Computed properties of Ti4NbCo3 (P4/mmm)

This crystal was derived from Ti4MoCo3 (P4/mmm) by replacing Mo by Nb.

We optimised the atoms and lattice with plane-wave r2SCAN in our DFT code, keeping the symmetry. We then ran PBEsol+SOC (VASP) on the result. For comparison we relaxed it with PBEsol (our DFT code) and the machine-learned potential PET-OMat-S.

Computing times, on virtual CPUs of a shared AMD EPYC server
Method | k-points | One run
r2SCAN (our DFT code) | 13×13×4 | 2.3 min on 1 CPU
PBEsol (our DFT code) | 13×13×4 | 1.7 min on 1 CPU
PBEsol+SOC (VASP) | 13×13×4 | not given
r2SCAN+rVV10 (our DFT code) | 13×13×4 | 63 s on 2 CPUs
PET-OMat-S | n/a | under 1 s on 1 CPU
One run is the wall time to compute the 8-atom cell from scratch, at fixed geometry with those k-points, plus any analysis of its bands, orbitals and charges, which differs between methods.

r2SCAN tends to overstate a metal's moments. The density of states is a broadened average over interpolated bands, and can be 20% or more from the value at the Fermi level itself. The spins were started parallel, and another order may lie lower.

Formation energy (eV/atom): r2SCAN gives −0.304, PBEsol gives −0.298, PET-OMat-S gives −0.287
Spin moment per atom (μB): r2SCAN gives 0.31, PBEsol gives 0.21, PBEsol+SOC gives 0.24
Volume per atom (Å³): r2SCAN gives 14.41, PBEsol gives 13.77, PET-OMat-S gives 14.31
Bulk modulus (GPa): PBEsol gives 149, PET-OMat-S gives 150
Density of states at E_F (states/eV per atom): r2SCAN gives 0.73, PBEsol gives 1.05, PBEsol+SOC gives 1.05
Shear modulus (GPa): PBEsol gives 36, PET-OMat-S gives 47

It has no band gap in r2SCAN, and the states at the Fermi level are mainly Ti d.

At 0 K, r2SCAN finds no imaginary vibration at the zone centre.

data_Ti4NbCo3
_symmetry_space_group_name_H-M 'P4/mmm'
_symmetry_Int_Tables_number 123
_cell_length_a 2.986
_cell_length_b 2.986
_cell_length_c 12.925
_cell_angle_alpha 90
_cell_angle_beta 90
_cell_angle_gamma 90
loop_
_atom_site_label
_atom_site_fract_x
_atom_site_fract_y
_atom_site_fract_z
Ti1 0 0 0.1533
Ti2 0 0 0.3845
Co1 0.5 0.5 0.5
Co2 0.5 0.5 0.2676
Nb1 0.5 0.5 0